Crystal record: LaAlSe2 (Pm)

LaAlSe2 was derived from LaAlTe2 (Pm) by replacing Te by Se.

r2SCAN: meta-GGA DFT (VASP), gave the structure
HSE06: hybrid DFT (VASP), at the r2SCAN geometry
PBEsol: plane-wave DFT (VASP), relaxed for itself
RPA@r2SCAN: random-phase approximation (VASP), at the r2SCAN geometry

Computing times, on virtual CPUs of a shared AMD EPYC server
Method | k-points | One run
r2SCAN (VASP) | 7×7×5 | not given
r2SCAN (GPAW) | 7×7×5 | 4.6 min on 2 CPUs
PBEsol (VASP) | 7×7×5 | not given
r2SCAN+D3(BJ) (GPAW) | 7×7×5 | 4.8 min on 2 CPUs
M11-L (VASP) | 7×7×5 | not given
HSE06 (VASP) | 4×4×3 | not given
TPSSh (VASP) | 4×4×3 | not given
RPA@r2SCAN (VASP) | n/a | not given
One run is the wall time to compute the 4-atom cell from scratch, at fixed geometry with those k-points, plus any analysis of its bands, orbitals and charges, which differs between methods. Semilocal runs correct the energies, forces and stresses of TPSSh (VASP) for a coarse k-mesh, and a single run's time leaves them out. The RPA's time for a cell covers about twenty starts of its program, on the primitive cell and several k-meshes, which count as one run.

The RPA's numerical error is about 5 meV per atom in a crystal with a clear gap and 15 in one without, or at times three times that, so it doesn't resolve smaller differences.

data_LaAlSe2
_symmetry_space_group_name_H-M 'Pm'
_symmetry_Int_Tables_number 6
_cell_length_a 4.286
_cell_length_b 4.162
_cell_length_c 5.936
_cell_angle_alpha 90
_cell_angle_beta 109.67
_cell_angle_gamma 90
loop_
_atom_site_label
_atom_site_fract_x
_atom_site_fract_y
_atom_site_fract_z
Al1 0.6554 0.5 0.5848
Se1 0.3042 0 0.5876
Se2 0.5824 0.5 0.159
La1 0.0152 0 0.0087

At 0 K, PBEsol finds no imaginary vibration at the zone centre.

Property | Method and value
Band gap (eV) | r2SCAN gives 0.48, HSE06 gives 0.65, PBEsol gives 0.13
Formation energy (eV/atom) | r2SCAN gives −1.581, PBEsol gives −1.395, RPA@r2SCAN gives −1.564
Volume per atom (Å³) | r2SCAN gives 24.93, PBEsol gives 23.82
Bulk modulus (GPa) | r2SCAN gives 61, PBEsol gives 66
Harmonic-mean electron mass (m_e) | r2SCAN gives 0.435
Harmonic-mean hole mass (m_e) | r2SCAN gives 0.26
Shear modulus (GPa) | r2SCAN gives 39, PBEsol gives 41

In r2SCAN the gap is indirect; the conduction edge is mainly La d and La f. M11-L typically makes a semiconductor's gap 0.6 eV too narrow. M11-L in the program VASP disagrees on the band gap, giving 1.03 eV.